PuRhAl (P-62m)

This crystal was derived from PuRhGa (P-62m) by replacing Ga by Al.

Method
PBEsol: plane-wave DFT (our DFT code), gave the structure
HSE06: hybrid DFT (our DFT code), relaxed for itself

Computing times, on virtual CPUs of a shared AMD EPYC server
Method | k-points | One run
PBEsol (our DFT code) | 6×6×9 | 88 s on 4 CPUs
r2SCAN (VASP) | 6×6×9 | not given
mBEEF (VASP) | 6×6×9 | not given
HISS (our DFT code) | 6×6×9 | 8.4 min on 16 CPUs
HSE06 (our DFT code) | 6×6×9 | 13 min on 16 CPUs
One run is the wall time to compute the 9-atom cell from scratch, at fixed geometry with those k-points, plus any analysis of its bands, orbitals and charges, which differs between methods.

In compounds of U, Np and Pu the orbital moment opposes the spin and is usually the larger, so a spin moment doesn't compare with a measured moment. Several 5f metals to which DFT gives moments, such as δ-Pu and UAl2, really have no magnetic order. Spin-orbit coupling is strong in a 5f shell, and a method leaves it out unless its name or settings say otherwise. Spin-orbit coupling splits 5f bands by about 1 eV, so the gaps, masses and densities of states of a method without it are rough. Energies that count from Pu use its fcc form with parallel spins, and not the stable α phase. PBEsol: Without a Hubbard U, the 5f levels lie too near the Fermi level, and PBEsol's volumes for magnetic 5f compounds are typically 4 to 5% below the measured ones. HSE06: A partly filled 5f shell can settle in one of several states, which need not be the lowest, nor the same in every cell. HSE06 tends to make a metal's bands too wide and its moments too large, so a GGA is often nearer to measurement. The density of states is a broadened average over interpolated bands, and can be 20% or more from the value at the Fermi level itself. Bulk PuRhAl was computed with parallel spins. At its relaxed geometry under PBEsol, the lower of two antiparallel starts ends about 40 meV per magnetic atom lower, so the moment, gap and stability given are not the ground state's.

Structure
data_PuRhAl
_symmetry_space_group_name_H-M 'P-62m'
_symmetry_Int_Tables_number 189
_cell_length_a 6.811
_cell_length_b 6.811
_cell_length_c 4.105
_cell_angle_alpha 90
_cell_angle_beta 90
_cell_angle_gamma 120
loop_
_atom_site_label
_atom_site_fract_x
_atom_site_fract_y
_atom_site_fract_z
Al1 0 0.7637 0
Rh1 0.3333 0.6667 0
Rh2 0 0 0.5
Pu1 0 0.4216 0.5

Properties
Formation energy (eV/atom): PBEsol gives −0.718
Spin moment per atom (μB): PBEsol gives 1.68, HSE06 gives 1.78
Volume per atom (Å³): PBEsol gives 18.32, HSE06 gives 19.67
Density of states at E_F (states/eV per atom): PBEsol gives 2.58, HSE06 gives 0.59

It has no band gap in PBEsol, and the states at the Fermi level are mainly Pu f. It has none in HISS or HSE06 either. The machine-learned potential SevenNet-0 has no result, as it relaxes the crystal to another structure.